Relaxed structures: BeSe

In BeSe, a fraction x of the Se atoms was replaced by S. Every composition used one cell of 8 atoms with 4 of these sites, and the atoms and the lattice relaxed.

BeSe (F-43m), relaxed in PBE (GPAW):
{"group": "F-43m", "cell": {"a": 5.185}, "sites": [["Be", "4a", 0, 0, 0], ["Se", "4c", 0.25, 0.25, 0.25]]}

Be4Se3S (P-43m), relaxed in PBE (GPAW):
{"group": "P-43m", "cell": {"a": 5.11}, "sites": [["Be", "4e", 0.2429, 0.2429, 0.7571], ["S", "1a", 0, 0, 0], ["Se", "3c", 0, 0.5, 0.5]]}

Be2SeS (P-4m2), relaxed in PBE (GPAW):
{"group": "P-4m2", "cell": {"a": 3.561, "c": 5.033}, "sites": [["Be", "2g", 0, 0.5, 0.2639], ["S", "1c", 0.5, 0.5, 0.5], ["Se", "1a", 0, 0, 0]]}

Be4SeS3 (P-43m), relaxed in PBE (GPAW):
{"group": "P-43m", "cell": {"a": 4.96}, "sites": [["Be", "4e", 0.2432, 0.2432, 0.2432], ["S", "3d", 0, 0, 0.5], ["Se", "1b", 0.5, 0.5, 0.5]]}

BeS (F-43m), relaxed in PBE (GPAW):
{"group": "F-43m", "cell": {"a": 4.885}, "sites": [["Be", "4a", 0, 0, 0], ["S", "4c", 0.25, 0.25, 0.25]]}
